Relaxed structures: CaS2

In CaS2, every Ca atom was replaced by Mg or Sr. Each began in the structure of CaS2, and the atoms and the lattice relaxed within its symmetry.

SrS2 (C2/c), relaxed in LDA (Quantum ESPRESSO):
{"group": "C2/c", "cell": {"a": 8.755, "b": 4.437, "c": 8.253, "beta": 117.91}, "sites": [["S", "8f", 0.158, 0.3692, 0.0255], ["Sr", "4e", 0, 0.1315, 0.25]]}

SrS2 (C2/c), held on the lattice of CaS2, relaxed in r2SCAN (our DFT code):
{"group": "C2/c", "cell": {"a": 8.841, "b": 4.347, "c": 8.016, "beta": 119.55}, "sites": [["S", "8f", 0.1611, 0.3643, 0.5296], ["Sr", "4e", 0, 0.1362, 0.75]]}

SrS2 (C2/c), held on the lattice of CaS2, relaxed in PBEsol (our DFT code):
{"group": "C2/c", "cell": {"a": 8.639, "b": 4.3, "c": 7.89, "beta": 118.98}, "sites": [["S", "8f", 0.1588, 0.3699, 0.5299], ["Sr", "4e", 0, 0.1303, 0.75]]}

SrS2 (C2/c), held on the lattice of CaS2, relaxed in LDA (Quantum ESPRESSO):
{"group": "C2/c", "cell": {"a": 8.552, "b": 4.246, "c": 7.755, "beta": 118.96}, "sites": [["S", "8f", 0.1587, 0.3714, 0.5308], ["Sr", "4e", 0, 0.1287, 0.75]]}
